Orthorhombic Ge4SeTe3 from first principles

The starting structure is that of GeTe (Pnma), with 1/4 of the Te replaced by Se in one ordered arrangement.

r2SCAN+rVV10: meta-GGA DFT (VASP), gave the structure
rev-vdW-DF2: plane-wave DFT (VASP), relaxed for itself
LDA+SOC: plane-wave DFT (GPAW), at the r2SCAN+rVV10 geometry

Computing times, on virtual CPUs of a shared AMD EPYC server
Method | k-points | One run
r2SCAN+rVV10 (VASP) | 3×6×2 | not given
rev-vdW-DF2 (VASP) | 3×6×2 | not given
LDA+SOC (GPAW) | 3×6×2 | 4.8 min on 2 CPUs
GLLB-SC (GPAW) | 3×6×2 | 2.8 min on 2 CPUs
TM (VASP) | 3×6×2 | not given
HSE03 (VASP) | 2×3×1 | not given
HSE06 (VASP) | 2×3×1 | not given
G0W0@r2SCAN (VASP) | 2×3×1 | not given
evGW0@r2SCAN (VASP) | 1×2×1 | not given
One run is the wall time to compute the 16-atom cell from scratch, at fixed geometry with those k-points, plus any analysis of its bands, orbitals and charges, which differs between methods.

The crystal is orthorhombic (Pmc21). Its primitive cell in POSCAR format:
Ge4SeTe3
1.0
8.2498 0 0
0 4.2496 0
0 0 12.0041
Ge Se Te
8 2 6
Direct
0.5 0.495 0.635
0.5 0.505 0.135
0.2403 0.9279 0.3822
0.2403 0.0721 0.8822
0 0.4888 0.6462
0 0.5112 0.1462
0.7597 0.9279 0.3822
0.7597 0.0721 0.8822
0 0.4867 0.8597
0 0.5133 0.3597
0.5 0.5066 0.8653
0.5 0.4934 0.3653
0.2492 0.0508 0.1147
0.2492 0.9492 0.6147
0.7508 0.0508 0.1147
0.7508 0.9492 0.6147

Method | Band gap (eV) | Formation energy (eV/atom) | Volume per atom (Å³) | Harmonic-mean electron mass (m_e)
r2SCAN+rVV10 | 0.48 | −0.063 | 26.30 | 0.204
rev-vdW-DF2 | 0.50 | −0.129 | 26.47 | n/a
LDA+SOC | 0.33 | n/a | n/a | n/a

In r2SCAN+rVV10 the gap is indirect; the valence edge is mainly Te p and Ge s; the conduction edge is mainly Ge p. The self-consistent evGW0@r2SCAN in the program VASP gives a band gap of 0.40 eV. GLLB-SC in the program GPAW disagrees on the band gap, giving 0.78 eV.

A sample of this composition has been made, with a cell that fits R3m (Shekhawat et al., 2021).